Relaxed structures: Ba2Mg4In3Ga

In Ba2Mg4In3Ga, one In atom in 9 (4-fold site) was replaced by Zn, Sn or Au. All runs used one cell of 30 atoms, in which the atoms and the lattice relaxed.

Ba2Mg4In3Ga (C222), relaxed in PBEsol:
{"group": "C222", "cell": {"a": 6.786, "b": 6.812, "c": 12.196}, "sites": [["Ba", "4k", 0.25, 0.25, 0.7434], ["Ga", "2d", 0, 0, 0.5], ["In", "2c", 0, 0.5, 0.5], ["In", "4k", 0.25, 0.25, 0.1383], ["Mg", "2a", 0, 0, 0], ["Mg", "2b", 0, 0.5, 0], ["Mg", "4k", 0.25, 0.25, 0.3734]]}

Zn substituting for In (4-fold site) in Ba2Mg4In3Ga (C222), 1 in 9, relaxed in PBEsol:
{"group": "C222", "cell": {"a": 6.723, "b": 21.278, "c": 11.668}, "sites": [["Ba", "4k", 0.25, 0.25, 0.2363], ["Ba", "8l", 0.2443, 0.4189, 0.7275], ["Ga", "2c", 0, 0.5, 0.5], ["Ga", "4h", 0, 0.1829, 0.5], ["In", "4h", 0, 0.3171, 0.5], ["In", "4k", 0.25, 0.25, 0.8989], ["In", "8l", 0.2478, 0.0783, 0.1546], ["Mg", "2a", 0, 0, 0], ["Mg", "2b", 0, 0.5, 0], ["Mg", "4g", 0, 0.1518, 0], ["Mg", "4g", 0, 0.3484, 0], ["Mg", "4k", 0.25, 0.25, 0.6541], ["Mg", "8l", 0.2399, 0.09, 0.3993], ["Zn", "2d", 0, 0, 0.5]]}

Zn substituting for In (4-fold site) in Ba2Mg4In3Ga (C222), 1 in 9, relaxed in r2SCAN:
{"group": "C222", "cell": {"a": 6.855, "b": 21.31, "c": 11.826}, "sites": [["Ba", "4k", 0.25, 0.25, 0.2391], ["Ba", "8l", 0.2446, 0.4186, 0.7305], ["Ga", "2c", 0, 0.5, 0.5], ["Ga", "4h", 0, 0.1811, 0.5], ["In", "4h", 0, 0.3187, 0.5], ["In", "4k", 0.25, 0.25, 0.8908], ["In", "8l", 0.2478, 0.0797, 0.1504], ["Mg", "2a", 0, 0, 0], ["Mg", "2b", 0, 0.5, 0], ["Mg", "4g", 0, 0.155, 0], ["Mg", "4g", 0, 0.3452, 0], ["Mg", "4k", 0.25, 0.25, 0.6475], ["Mg", "8l", 0.2413, 0.0888, 0.3973], ["Zn", "2d", 0, 0, 0.5]]}

Zn substituting for In (4-fold site) in Ba2Mg4In3Ga (C222), 1 in 9, relaxed in HSE06:
{"group": "C222", "cell": {"a": 6.802, "b": 21.66, "c": 11.805}, "sites": [["Ba", "4k", 0.25, 0.25, 0.2352], ["Ba", "8l", 0.2449, 0.4187, 0.7288], ["Ga", "2c", 0, 0.5, 0.5], ["Ga", "4h", 0, 0.1827, 0.5], ["In", "4h", 0, 0.3153, 0.5], ["In", "4k", 0.25, 0.25, 0.9024], ["In", "8l", 0.2481, 0.0784, 0.1542], ["Mg", "2a", 0, 0, 0], ["Mg", "2b", 0, 0.5, 0], ["Mg", "4g", 0, 0.1508, 0], ["Mg", "4g", 0, 0.3494, 0], ["Mg", "4k", 0.25, 0.25, 0.655], ["Mg", "8l", 0.244, 0.0915, 0.3992], ["Zn", "2d", 0, 0, 0.5]]}

Sn substituting for In (4-fold site) in Ba2Mg4In3Ga (C222), 1 in 9, relaxed in PBEsol:
{"group": "C222", "cell": {"a": 6.771, "b": 20.411, "c": 12.215}, "sites": [["Ba", "4k", 0.25, 0.25, 0.2497], ["Ba", "8l", 0.2491, 0.0818, 0.7387], ["Ga", "2c", 0, 0.5, 0.5], ["Ga", "4h", 0, 0.1737, 0.5], ["In", "4h", 0, 0.3274, 0.5], ["In", "4k", 0.25, 0.25, 0.8685], ["In", "8l", 0.2496, 0.4175, 0.1416], ["Mg", "2a", 0, 0, 0], ["Mg", "2b", 0, 0.5, 0], ["Mg", "4g", 0, 0.1637, 0], ["Mg", "4g", 0, 0.3364, 0], ["Mg", "4k", 0.25, 0.25, 0.6366], ["Mg", "8l", 0.2498, 0.4142, 0.3771], ["Sn", "2d", 0, 0, 0.5]]}

Sn substituting for In (4-fold site) in Ba2Mg4In3Ga (C222), 1 in 9, relaxed in r2SCAN:
{"group": "C222", "cell": {"a": 6.866, "b": 20.746, "c": 12.251}, "sites": [["Ba", "4k", 0.25, 0.25, 0.2488], ["Ba", "8l", 0.2498, 0.0816, 0.7384], ["Ga", "2c", 0, 0.5, 0.5], ["Ga", "4h", 0, 0.1753, 0.5], ["In", "4h", 0, 0.3265, 0.5], ["In", "4k", 0.25, 0.25, 0.8708], ["In", "8l", 0.2498, 0.4175, 0.1408], ["Mg", "2a", 0, 0, 0], ["Mg", "2b", 0, 0.5, 0], ["Mg", "4g", 0, 0.1633, 0], ["Mg", "4g", 0, 0.3369, 0], ["Mg", "4k", 0.25, 0.25, 0.6364], ["Mg", "8l", 0.2491, 0.086, 0.3799], ["Sn", "2d", 0, 0, 0.5]]}

Sn substituting for In (4-fold site) in Ba2Mg4In3Ga (C222), 1 in 9, relaxed in HSE06:
{"group": "C222", "cell": {"a": 6.857, "b": 20.642, "c": 12.394}, "sites": [["Ba", "4k", 0.25, 0.25, 0.2494], ["Ba", "8l", 0.2493, 0.0818, 0.7395], ["Ga", "2c", 0, 0.5, 0.5], ["Ga", "4h", 0, 0.1737, 0.5], ["In", "4h", 0, 0.3279, 0.5], ["In", "4k", 0.25, 0.25, 0.8687], ["In", "8l", 0.2498, 0.4173, 0.1404], ["Mg", "2a", 0, 0, 0], ["Mg", "2b", 0, 0.5, 0], ["Mg", "4g", 0, 0.1639, 0], ["Mg", "4g", 0, 0.3363, 0], ["Mg", "4k", 0.25, 0.25, 0.6363], ["Mg", "8l", 0.2493, 0.0852, 0.3766], ["Sn", "2d", 0, 0, 0.5]]}

Au substituting for In (4-fold site) in Ba2Mg4In3Ga (C222), 1 in 9, relaxed in PBEsol:
30
Lattice="-4.8096 -4.8096 0 -5.0866 9.8962 -0.1168 -0.0902 0.0902 -11.5907" pbc="T T T"
Mg -2.793 2.808 -11.628
In -2.574 0.153 -10.395
In -7.492 5.069 -9.906
In -2.709 5.121 -9.826
Ba -4.955 -2.278 -8.907
Ba -5.044 2.684 -8.565
Ba -5.147 7.494 -8.555
Mg -2.681 0.201 -7.54
Mg -7.869 5.282 -7.031
Mg -7.462 0.444 -6.905
Ga -4.879 -0.316 -5.88
In -2.184 2.5 -5.923
Au -7.123 2.962 -5.874
Ga -5.243 4.841 -5.874
Ga -0.505 0.119 -5.751
In -2.498 -1.996 -5.708
Mg -4.831 7.432 -4.843
Mg -4.803 2.216 -4.716
Mg -4.797 -2.492 -4.091
Ba -2.591 4.938 -3.193
Ba -7.401 5.041 -3.183
Ba -2.467 0.043 -2.724
In -4.964 7.376 -1.922
In -5.016 2.593 -1.842
In -4.845 -2.385 -1.236
Mg -7.412 2.582 -0.079
Mg -9.708 4.862 -0.115
Mg -4.994 5.001 -0.079
Mg -7.277 7.292 -0.119
Mg -5.132 0.286 -0.042

Au substituting for In (4-fold site) in Ba2Mg4In3Ga (C222), 1 in 9, relaxed in r2SCAN:
30
Lattice="-4.8836 -4.8836 0 -5.0904 9.974 -0.1595 -0.1225 0.1225 -11.738" pbc="T T T"
Mg -2.798 2.822 -11.79
In -2.641 0.182 -10.459
In -7.6 5.14 -10.107
In -2.733 5.191 -10.011
Ba -5.05 -2.296 -8.996
Ba -5.117 2.728 -8.729
Ba -5.2 7.584 -8.735
Mg -2.771 0.239 -7.566
Mg -7.931 5.307 -7.148
Mg -7.573 0.444 -7.015
In -2.208 2.558 -5.987
Au -7.192 2.98 -5.976
Ga -5.289 4.882 -5.976
Ga -4.986 -0.33 -5.927
Ga -0.528 0.096 -5.866
In -2.524 -2.01 -5.806
Mg -4.844 7.482 -4.937
Mg -4.865 2.241 -4.804
Mg -4.842 -2.573 -4.226
Ba -2.588 4.971 -3.217
Ba -7.444 5.055 -3.223
Ba -2.494 0.031 -2.796
In -4.981 7.439 -1.941
In -5.032 2.572 -1.845
In -4.9 -2.443 -1.334
Mg -9.828 4.9 -0.157
Mg -7.349 7.374 -0.162
Mg -5.149 0.221 -0.057
Mg -7.473 2.576 -0.107
Mg -5.021 5.028 -0.107

Au substituting for In (4-fold site) in Ba2Mg4In3Ga (C222), 1 in 9, relaxed in HSE06:
30
Lattice="-4.8785 -4.8785 0 -5.1407 10.0192 -0.1343 -0.1035 0.1035 -11.7514" pbc="T T T"
Mg -9.935 5.011 -11.88
Mg -2.836 2.86 -11.798
In -2.629 0.171 -10.546
In -7.602 5.148 -10.067
In -2.746 5.195 -9.984
Ba -5.032 -2.306 -9.034
Ba -5.113 2.723 -8.715
Ba -5.217 7.598 -8.703
Mg -2.737 0.218 -7.632
Mg -7.971 5.348 -7.134
Mg -7.57 0.448 -7.015
Ga -4.962 -0.328 -5.953
In -2.203 2.538 -6.005
Au -7.215 3.001 -5.966
Ga -5.312 4.904 -5.966
In -2.537 -2.005 -5.793
Ga -0.525 0.114 -5.845
Mg -4.89 7.525 -4.917
Mg -4.869 2.245 -4.797
Mg -4.857 -2.54 -4.165
Ba -2.618 4.999 -3.229
Ba -7.493 5.103 -3.216
Ba -2.503 0.044 -2.764
In -5.068 2.614 -1.865
In -5.022 7.47 -1.948
In -4.905 -2.432 -1.252
Mg -5.205 0.281 -0.052
Mg -7.504 2.609 -0.09
Mg -5.054 5.059 -0.09
Mg -7.356 7.38 -0.134
